Relaxed structures: MgZn2O3

In MgZn2O3, every Zn atom was replaced by Cd or Hg. Each began in the structure of MgZn2O3, and the atoms and the lattice relaxed within its symmetry.

MgZn2O3 (P3m1), relaxed in r2SCAN (VASP):
{"group": "P3m1", "cell": {"a": 3.227, "c": 7.875}, "sites": [["Mg", "1a", 0, 0, 0.9973], ["O", "1a", 0, 0, 0.2474], ["O", "1b", "1/3", "2/3", 0.5841], ["O", "1c", "2/3", "1/3", 0.9192], ["Zn", "1b", "1/3", "2/3", 0.3336], ["Zn", "1c", "2/3", "1/3", 0.6684]]}

MgZn2O3 (P3m1), relaxed in MS-B86bl (VASP):
{"group": "P3m1", "cell": {"a": 3.265, "c": 7.971}, "sites": [["Mg", "1a", 0, 0, 0.997], ["O", "1a", 0, 0, 0.2475], ["O", "1b", "1/3", "2/3", 0.5841], ["O", "1c", "2/3", "1/3", 0.9192], ["Zn", "1b", "1/3", "2/3", 0.3339], ["Zn", "1c", "2/3", "1/3", 0.6683]]}

MgZn2O3 (P3m1), relaxed in vdW-DF (SIESTA):
{"group": "P3m1", "cell": {"a": 3.315, "c": 8.083}, "sites": [["Mg", "1a", 0, 0, 0.9972], ["O", "1a", 0, 0, 0.2471], ["O", "1b", "1/3", "2/3", 0.5842], ["O", "1c", "2/3", "1/3", 0.9198], ["Zn", "1b", "1/3", "2/3", 0.3333], ["Zn", "1c", "2/3", "1/3", 0.6684]]}

MgCd2O3 (P3m1), relaxed in r2SCAN (VASP):
{"group": "P3m1", "cell": {"a": 3.44, "c": 8.7}, "sites": [["Cd", "1b", "1/3", "2/3", 0.3277], ["Cd", "1c", "2/3", "1/3", 0.6828], ["Mg", "1a", 0, 0, 0.0008], ["O", "1a", 0, 0, 0.2237], ["O", "1b", "1/3", "2/3", 0.5786], ["O", "1c", "2/3", "1/3", 0.9364]]}

MgCd2O3 (P3m1), relaxed in MS-B86bl (VASP):
{"group": "P3m1", "cell": {"a": 3.482, "c": 8.75}, "sites": [["Cd", "1b", "1/3", "2/3", 0.3272], ["Cd", "1c", "2/3", "1/3", 0.6822], ["Mg", "1a", 0, 0, 0.0001], ["O", "1a", 0, 0, 0.2248], ["O", "1b", "1/3", "2/3", 0.5793], ["O", "1c", "2/3", "1/3", 0.9365]]}

MgCd2O3 (P3m1), relaxed in vdW-DF (SIESTA):
{"group": "P3m1", "cell": {"a": 3.544, "c": 8.875}, "sites": [["Cd", "1b", "1/3", "2/3", 0.3271], ["Cd", "1c", "2/3", "1/3", 0.6806], ["Mg", "1a", 0, 0, 0.0006], ["O", "1a", 0, 0, 0.2256], ["O", "1b", "1/3", "2/3", 0.5798], ["O", "1c", "2/3", "1/3", 0.9363]]}

MgHg2O3 (P3m1), unstable to distortion according to a learned potential, relaxed in PBEsol (VASP):
{"group": "P3m1", "cell": {"a": 3.423, "c": 9.064}, "sites": [["Hg", "1b", "1/3", "2/3", 0.3331], ["Hg", "1c", "2/3", "1/3", 0.6953], ["Mg", "1a", 0, 0, 0.9982], ["O", "1a", 0, 0, 0.2116], ["O", "1b", "1/3", "2/3", 0.573], ["O", "1c", "2/3", "1/3", 0.9388]]}

MgHg2O3 (P3m1), unstable to distortion according to a learned potential, relaxed in MS-B86bl (VASP):
{"group": "P3m1", "cell": {"a": 3.478, "c": 9.116}, "sites": [["Hg", "1b", "1/3", "2/3", 0.332], ["Hg", "1c", "2/3", "1/3", 0.6948], ["Mg", "1a", 0, 0, 0.9981], ["O", "1a", 0, 0, 0.212], ["O", "1b", "1/3", "2/3", 0.5735], ["O", "1c", "2/3", "1/3", 0.9396]]}

MgHg2O3 (P3m1), unstable to distortion according to a learned potential, relaxed in vdW-DF (SIESTA):
{"group": "P3m1", "cell": {"a": 3.549, "c": 9.239}, "sites": [["Hg", "1b", "1/3", "2/3", 0.331], ["Hg", "1c", "2/3", "1/3", 0.691], ["Mg", "1a", 0, 0, 0.9998], ["O", "1a", 0, 0, 0.214], ["O", "1b", "1/3", "2/3", 0.5743], ["O", "1c", "2/3", "1/3", 0.9399]]}
